Relaxed structures: Cs2NaScH6

Films of Cs2NaScH6 with (110) faces were cut to different thicknesses. Each has the bulk's composition, and bare surfaces. The in-plane lattice was held at the bulk's, and all atoms relaxed.

Cs2NaScH6 (Fm-3m), relaxed in WC (SIESTA):
{"group": "Fm-3m", "cell": {"a": 8.885}, "sites": [["Cs", "8c", 0.25, 0.25, 0.25], ["H", "24e", 0, 0, 0.2737], ["Na", "4a", 0, 0, 0], ["Sc", "4b", 0, 0, 0.5]]}

The (110) surface of Cs2NaScH6 (Fm-3m), 6.3 Å film, relaxed in HSE06 (our DFT code):
20
Lattice="6.375 0 0 0 9.0156 0 0 0 18.981" pbc="T T F"
H 1.654 0 6.838
H 4.721 0 6.838
Cs 0 2.225 7.621
Cs 0 6.791 7.621
Sc 3.188 0 8.01
H 3.188 2.078 8.079
H 3.188 6.938 8.079
Na 3.188 4.508 8.45
H 1.312 4.508 9.426
H 5.063 4.508 9.426
H 1.875 0 9.555
H 4.5 0 9.555
Na 0 0 10.531
H 0 2.43 10.902
H 0 6.586 10.902
Sc 0 4.508 10.971
Cs 3.188 2.283 11.36
Cs 3.188 6.732 11.36
H 1.533 4.508 12.143
H 4.842 4.508 12.143

The (110) surface of Cs2NaScH6 (Fm-3m), 6.3 Å film, relaxed in PBEsol (our DFT code):
20
Lattice="6.273 0 0 0 8.8713 0 0 0 18.981" pbc="T T F"
H 1.565 0 6.839
H 4.708 0 6.839
Cs 0 2.188 7.719
Cs 0 6.683 7.719
Sc 3.136 0 7.947
H 3.136 2.067 8.062
H 3.136 6.804 8.062
Na 3.136 4.436 8.411
H 1.844 0 9.505
H 4.429 0 9.505
H 1.292 4.436 9.476
H 4.981 4.436 9.476
Na 0 0 10.57
H 0 2.369 10.919
H 0 6.503 10.919
Sc 0 4.436 11.034
Cs 3.136 2.247 11.262
Cs 3.136 6.624 11.262
H 1.571 4.436 12.142
H 4.702 4.436 12.142

The (110) surface of Cs2NaScH6 (Fm-3m), 6.3 Å film, relaxed in r2SCAN (our DFT code):
20
Lattice="6.3657 0 0 0 9.0025 0 0 0 18.981" pbc="T T F"
H 1.653 0 6.802
H 4.713 0 6.802
Cs 0 2.224 7.639
Cs 0 6.778 7.639
Sc 3.183 0 7.974
H 3.183 2.081 8.059
H 3.183 6.922 8.059
Na 3.183 4.501 8.437
H 1.857 0 9.514
H 4.509 0 9.514
H 1.326 4.501 9.467
H 5.04 4.501 9.467
Na 0 0 10.544
H 0 2.42 10.922
H 0 6.582 10.922
Sc 0 4.501 11.007
Cs 3.183 2.277 11.342
Cs 3.183 6.725 11.342
H 1.53 4.501 12.179
H 4.835 4.501 12.179

The (110) surface of Cs2NaScH6 (Fm-3m), 6.3 Å film, relaxed in WC (SIESTA):
20
Lattice="6.2832 0 0 0 8.8858 0 0 0 18.981" pbc="T T F"
H 1.57 0 6.851
H 4.714 0 6.851
Cs 0 2.19 7.718
Cs 0 6.695 7.718
Sc 3.142 0 7.956
H 3.142 2.067 8.058
H 3.142 6.819 8.058
Na 3.142 4.443 8.411
H 1.86 0 9.523
H 4.423 0 9.523
H 1.282 4.443 9.458
H 5.001 4.443 9.458
Na 0 0 10.57
H 0 2.376 10.923
H 0 6.509 10.923
Sc 0 4.443 11.025
Cs 3.142 2.252 11.263
Cs 3.142 6.633 11.263
H 1.572 4.443 12.13
H 4.711 4.443 12.13

The (110) surface of Cs2NaScH6 (Fm-3m), 9.4 Å film, relaxed in HSE06 (our DFT code):
30
Lattice="6.375 0 0 0 9.0156 0 0 0 22.1175" pbc="T T F"
H 1.667 0 6.635
H 4.708 0 6.635
Cs 0 2.106 7.694
Cs 0 6.909 7.694
Sc 3.188 0 7.812
H 3.188 2.097 7.921
H 3.188 6.918 7.921
Na 3.188 4.508 8.373
H 1.772 0 9.322
H 4.603 0 9.322
H 1.394 4.508 9.614
H 4.981 4.508 9.614
Na 0 0 11.059
Cs 3.188 2.125 11.059
H 0 2.5 11.059
Sc 0 4.508 11.059
H 0 6.516 11.059
Cs 3.188 6.891 11.059
H 1.394 4.508 12.503
H 4.981 4.508 12.503
H 1.772 0 12.795
H 4.603 0 12.795
Na 3.188 4.508 13.745
H 3.188 2.097 14.197
H 3.188 6.918 14.197
Sc 3.188 0 14.305
Cs 0 2.106 14.423
Cs 0 6.909 14.423
H 1.667 0 15.482
H 4.708 0 15.482

The (110) surface of Cs2NaScH6 (Fm-3m), 9.4 Å film, relaxed in PBEsol (our DFT code):
30
Lattice="6.273 0 0 0 8.8713 0 0 0 22.1175" pbc="T T F"
H 1.57 0 6.712
H 4.703 0 6.712
Sc 3.136 0 7.821
Cs 0 2.081 7.815
Cs 0 6.791 7.815
H 3.136 2.079 7.948
H 3.136 6.793 7.948
Na 3.136 4.436 8.343
H 1.757 0 9.355
H 4.516 0 9.355
H 1.381 4.436 9.618
H 4.892 4.436 9.618
Na 0 0 11.059
Cs 3.136 2.103 11.059
H 0 2.43 11.059
Sc 0 4.436 11.059
H 0 6.442 11.059
Cs 3.136 6.769 11.059
H 1.381 4.436 12.499
H 4.892 4.436 12.499
H 1.757 0 12.763
H 4.516 0 12.763
Na 3.136 4.436 13.775
H 3.136 2.079 14.17
H 3.136 6.793 14.17
Sc 3.136 0 14.296
Cs 0 2.081 14.302
Cs 0 6.791 14.302
H 1.57 0 15.406
H 4.703 0 15.406

The (110) surface of Cs2NaScH6 (Fm-3m), 9.4 Å film, relaxed in r2SCAN (our DFT code):
30
Lattice="6.3657 0 0 0 9.0025 0 0 0 22.1175" pbc="T T F"
H 1.663 0 6.632
H 4.703 0 6.632
Cs 0 2.116 7.709
Cs 0 6.887 7.709
Sc 3.183 0 7.808
H 3.183 2.098 7.917
H 3.183 6.905 7.917
Na 3.183 4.501 8.363
H 1.766 0 9.323
H 4.6 0 9.323
H 1.395 4.501 9.616
H 4.971 4.501 9.616
Na 0 0 11.059
Cs 3.183 2.128 11.059
H 0 2.491 11.059
Sc 0 4.501 11.059
H 0 6.511 11.059
Cs 3.183 6.874 11.059
H 1.395 4.501 12.502
H 4.971 4.501 12.502
H 1.766 0 12.794
H 4.6 0 12.794
Na 3.183 4.501 13.755
H 3.183 2.098 14.201
H 3.183 6.905 14.201
Sc 3.183 0 14.31
Cs 0 2.116 14.408
Cs 0 6.887 14.408
H 1.663 0 15.485
H 4.703 0 15.485

The (110) surface of Cs2NaScH6 (Fm-3m), 9.4 Å film, relaxed in WC (SIESTA):
30
Lattice="6.2832 0 0 0 8.8858 0 0 0 22.1175" pbc="T T F"
H 1.575 0 6.71
H 4.709 0 6.71
Sc 3.142 0 7.818
Cs 0 2.082 7.815
Cs 0 6.804 7.815
H 3.142 2.078 7.939
H 3.142 6.808 7.939
Na 3.142 4.443 8.34
H 1.765 0 9.359
H 4.518 0 9.359
H 1.377 4.443 9.616
H 4.906 4.443 9.616
Na 0 0 11.059
Cs 3.142 2.106 11.059
H 0 2.437 11.059
Sc 0 4.443 11.059
H 0 6.448 11.059
Cs 3.142 6.78 11.059
H 1.377 4.443 12.502
H 4.906 4.443 12.502
H 1.765 0 12.758
H 4.518 0 12.758
Na 3.142 4.443 13.778
H 3.142 2.078 14.179
H 3.142 6.808 14.179
Sc 3.142 0 14.299
Cs 0 2.082 14.302
Cs 0 6.804 14.302
H 1.575 0 15.407
H 4.709 0 15.407

The (110) surface of Cs2NaScH6 (Fm-3m), 12.5 Å film, relaxed in HSE06 (our DFT code):
40
Lattice="6.375 0 0 0 9.0156 0 0 0 25.254" pbc="T T F"
H 1.681 0 6.648
H 4.694 0 6.648
Cs 0 2.116 7.644
Cs 0 6.9 7.644
Sc 3.188 0 7.843
H 3.188 2.09 7.934
H 3.188 6.925 7.934
Na 3.188 4.508 8.318
H 1.769 0 9.349
H 4.606 0 9.349
H 1.38 4.508 9.496
H 4.995 4.508 9.496
Na 0 0 10.934
Sc 0 4.508 10.949
H 0 2.492 10.952
H 0 6.524 10.952
Cs 3.188 2.189 11.097
Cs 3.188 6.827 11.097
H 1.428 4.508 12.368
H 4.947 4.508 12.368
H 1.759 0 12.886
H 4.616 0 12.886
Cs 0 2.319 14.157
Cs 0 6.697 14.157
Sc 3.188 0 14.305
H 3.188 2.016 14.302
Na 3.188 4.508 14.32
H 3.188 7 14.302
H 1.807 0 15.758
H 4.568 0 15.758
H 1.418 4.508 15.905
H 4.957 4.508 15.905
Na 0 0 16.936
H 0 2.418 17.32
H 0 6.598 17.32
Sc 0 4.508 17.411
Cs 3.188 2.392 17.61
Cs 3.188 6.623 17.61
H 1.506 4.508 18.606
H 4.869 4.508 18.606

The (110) surface of Cs2NaScH6 (Fm-3m), 12.5 Å film, relaxed in PBEsol (our DFT code):
40
Lattice="6.273 0 0 0 8.8713 0 0 0 25.254" pbc="T T F"
H 1.583 0 6.739
H 4.69 0 6.739
Cs 0 2.084 7.804
Cs 0 6.788 7.804
Sc 3.136 0 7.867
H 3.136 2.076 7.98
H 3.136 6.796 7.98
Na 3.136 4.436 8.319
H 1.755 0 9.397
H 4.518 0 9.397
H 1.371 4.436 9.561
H 4.902 4.436 9.561
Na 0 0 11.021
H 0 2.427 10.998
Sc 0 4.436 11.012
H 0 6.444 10.998
Cs 3.136 2.16 11.096
Cs 3.136 6.711 11.096
H 1.431 4.436 12.42
H 4.842 4.436 12.42
H 1.706 0 12.834
H 4.567 0 12.834
Sc 3.136 0 14.242
Cs 0 2.276 14.158
Na 3.136 4.436 14.233
Cs 0 6.596 14.158
H 3.136 2.009 14.256
H 3.136 6.863 14.256
H 1.766 0 15.693
H 4.507 0 15.693
H 1.382 4.436 15.857
H 4.891 4.436 15.857
Na 0 0 16.935
H 0 2.36 17.274
H 0 6.511 17.274
Cs 3.136 2.352 17.45
Sc 0 4.436 17.387
Cs 3.136 6.519 17.45
H 1.554 4.436 18.515
H 4.719 4.436 18.515

The (110) surface of Cs2NaScH6 (Fm-3m), 12.5 Å film, relaxed in r2SCAN (our DFT code):
40
Lattice="6.3657 0 0 0 9.0025 0 0 0 25.254" pbc="T T F"
H 1.677 0 6.643
H 4.689 0 6.643
Cs 0 2.123 7.664
Cs 0 6.88 7.664
Sc 3.183 0 7.838
H 3.183 2.092 7.932
H 3.183 6.911 7.932
Na 3.183 4.501 8.314
H 1.763 0 9.348
H 4.603 0 9.348
H 1.384 4.501 9.514
H 4.982 4.501 9.514
Na 0 0 10.951
H 0 2.485 10.959
Sc 0 4.501 10.964
H 0 6.518 10.959
Cs 3.183 2.19 11.093
Cs 3.183 6.813 11.093
H 1.43 4.501 12.384
H 4.935 4.501 12.384
H 1.752 0 12.87
H 4.613 0 12.87
Cs 0 2.311 14.161
Cs 0 6.691 14.161
Sc 3.183 0 14.29
H 3.183 2.017 14.295
Na 3.183 4.501 14.303
H 3.183 6.986 14.295
H 1.799 0 15.74
H 4.567 0 15.74
H 1.42 4.501 15.906
H 4.946 4.501 15.906
Na 0 0 16.94
H 0 2.41 17.322
H 0 6.593 17.322
Sc 0 4.501 17.416
Cs 3.183 2.378 17.59
Cs 3.183 6.624 17.59
H 1.506 4.501 18.611
H 4.86 4.501 18.611

The (110) surface of Cs2NaScH6 (Fm-3m), 12.5 Å film, relaxed in WC (SIESTA):
40
Lattice="6.2832 0 0 0 8.8858 0 0 0 25.254" pbc="T T F"
H 1.588 0 6.737
H 4.696 0 6.737
Cs 0 2.084 7.805
Cs 0 6.802 7.805
Sc 3.142 0 7.862
H 3.142 2.075 7.968
H 3.142 6.811 7.968
Na 3.142 4.443 8.307
H 1.764 0 9.401
H 4.52 0 9.401
H 1.367 4.443 9.553
H 4.916 4.443 9.553
Na 0 0 11.033
H 0 2.435 10.999
Sc 0 4.443 11.008
H 0 6.451 10.999
Cs 3.142 2.163 11.09
Cs 3.142 6.723 11.09
H 1.431 4.443 12.414
H 4.852 4.443 12.414
H 1.71 0 12.84
H 4.573 0 12.84
Sc 3.142 0 14.246
Cs 0 2.28 14.164
Na 3.142 4.443 14.221
Cs 0 6.606 14.164
H 3.142 2.008 14.255
H 3.142 6.878 14.255
H 1.775 0 15.701
H 4.509 0 15.701
H 1.378 4.443 15.853
H 4.905 4.443 15.853
Na 0 0 16.947
H 0 2.368 17.286
H 0 6.518 17.286
Cs 3.142 2.359 17.449
Sc 0 4.443 17.392
Cs 3.142 6.527 17.449
H 1.554 4.443 18.517
H 4.729 4.443 18.517
